Tetragonal MgY3Ir2 from first principles

The starting structure is a calculated one from the Open Quantum Materials Database.

How was it computed?
Structure relaxed by r2SCAN in our DFT code. Also run on that structure: the hybrid HSE06 (our DFT code). Relaxed separately: PBEsol (our DFT code) and the machine-learned potential PET-MAD-S 1.6.

Computing times, on virtual CPUs of a shared AMD EPYC server
Method | k-points | One run
r2SCAN (our DFT code) | 12×12×4 | 60 s on 1 CPU
r2SCAN (VASP) | 12×12×4 | not given
PBEsol (our DFT code) | 12×12×4 | 41 s on 1 CPU
r2SCAN+rVV10 (our DFT code) | 12×12×4 | 42 s on 1 CPU
OFR2 (VASP) | 12×12×4 | not given
HSE06 (our DFT code) | 11×11×4 | 58 s on 8 CPUs
HSE03 (our DFT code) | 11×11×4 | 47 s on 8 CPUs
PET-MAD-S 1.6 | n/a | under 1 s on 1 CPU
One run is the wall time to compute the 6-atom cell from scratch, at fixed geometry with those k-points, plus any analysis of its bands, orbitals and charges, which differs between methods.

HSE06 tends to make a metal's bands too wide and its moments too large, so a GGA is often nearer to measurement. The density of states is a broadened average over interpolated bands, and can be 20% or more from the value at the Fermi level itself.

Where are the atoms?
The crystal is tetragonal (P4/mmm). Its primitive cell in POSCAR format:
MgY3Ir2
1.0
3.4914 0 0
0 3.4914 0
0 0 11.0868
Mg Y Ir
1 3 2
Direct
0.5 0.5 0.5
0 0 0
0 0 0.2963
0 0 0.7037
0.5 0.5 0.1561
0.5 0.5 0.8439

What does the calculation predict?
Property | Method and value
Formation energy (eV/atom) | r2SCAN gives −0.660, PBEsol gives −0.564, PET-MAD-S 1.6 gives −0.681
Volume per atom (Å³) | r2SCAN gives 22.52, PBEsol gives 21.87, PET-MAD-S 1.6 gives 22.63
Bulk modulus (GPa) | PBEsol gives 77, PET-MAD-S 1.6 gives 67
Density of states at E_F (states/eV per atom) | r2SCAN gives 0.54, HSE06 gives 0.48, PBEsol gives 0.58
Highest phonon at Γ (cm⁻¹) | PBEsol gives 238, PET-MAD-S 1.6 gives 225

It has no band gap in r2SCAN, and the states at the Fermi level are mainly Y d and Ir d. It has none in HSE06 or HSE03 either.

What is known of its stability?
At 0 K, PET-MAD-S 1.6 finds no imaginary vibration in a supercell of 24 atoms.